Relaxed structures: Ni2Ge

In Ni2Ge, every Ni atom was replaced by Ti, Cu or Pt. Each began in the structure of Ni2Ge, and the atoms and the lattice relaxed within its symmetry.

Ni2Ge (P-62m), relaxed in optB88-vdW (VASP):
{"group": "P-62m", "cell": {"a": 6.51, "c": 3.013}, "sites": [["Ge", "1a", 0, 0, 0], ["Ge", "2d", "1/3", "2/3", 0.5], ["Ni", "3f", 0, 0.6212, 0], ["Ni", "3g", 0, 0.284, 0.5]]}

Ti2Ge (P-62m), relaxed in optB88-vdW (VASP):
{"group": "P-62m", "cell": {"a": 6.961, "c": 3.524}, "sites": [["Ge", "1a", 0, 0, 0], ["Ge", "2d", "1/3", "2/3", 0.5], ["Ti", "3f", 0, 0.5975, 0], ["Ti", "3g", 0, 0.2606, 0.5]]}

Cu2Ge (P-62m), relaxed in r2SCAN (our DFT code):
{"group": "P-62m", "cell": {"a": 7.032, "c": 2.761}, "sites": [["Cu", "3f", 0, 0.6352, 0], ["Cu", "3g", 0, 0.3025, 0.5], ["Ge", "1a", 0, 0, 0], ["Ge", "2d", "1/3", "2/3", 0.5]]}

Cu2Ge (P-62m), relaxed in PBEsol (our DFT code):
{"group": "P-62m", "cell": {"a": 7.01, "c": 2.737}, "sites": [["Cu", "3f", 0, 0.6364, 0], ["Cu", "3g", 0, 0.3031, 0.5], ["Ge", "1a", 0, 0, 0], ["Ge", "2d", "1/3", "2/3", 0.5]]}

Cu2Ge (P-62m), relaxed in optB88-vdW (VASP):
{"group": "P-62m", "cell": {"a": 7.138, "c": 2.836}, "sites": [["Cu", "3f", 0, 0.6364, 0], ["Cu", "3g", 0, 0.3033, 0.5], ["Ge", "1a", 0, 0, 0], ["Ge", "2d", "1/3", "2/3", 0.5]]}

Pt2Ge (P-62m), relaxed in optB88-vdW (VASP):
{"group": "P-62m", "cell": {"a": 6.859, "c": 3.552}, "sites": [["Ge", "1a", 0, 0, 0], ["Ge", "2d", "1/3", "2/3", 0.5], ["Pt", "3f", 0, 0.6245, 0], ["Pt", "3g", 0, 0.2869, 0.5]]}

Pt2Ge (P-62m), held on the lattice of Ni2Ge, relaxed in r2SCAN (our DFT code):
{"group": "P-62m", "cell": {"a": 6.444, "c": 2.932}, "sites": [["Ge", "1a", 0, 0, 0], ["Ge", "2d", "1/3", "2/3", 0.5], ["Pt", "3f", 0, 0.6203, 0], ["Pt", "3g", 0, 0.2846, 0.5]]}

Pt2Ge (P-62m), held on the lattice of Ni2Ge, relaxed in PBEsol (our DFT code):
{"group": "P-62m", "cell": {"a": 6.512, "c": 2.831}, "sites": [["Ge", "1a", 0, 0, 0], ["Ge", "2d", "1/3", "2/3", 0.5], ["Pt", "3f", 0, 0.624, 0], ["Pt", "3g", 0, 0.2887, 0.5]]}

Pt2Ge (P-62m), held on the lattice of Ni2Ge, relaxed in optB88-vdW (VASP):
{"group": "P-62m", "cell": {"a": 6.509, "c": 3.013}, "sites": [["Ge", "1a", 0, 0, 0], ["Ge", "2d", "1/3", "2/3", 0.5], ["Pt", "3f", 0, 0.6195, 0], ["Pt", "3g", 0, 0.284, 0.5]]}
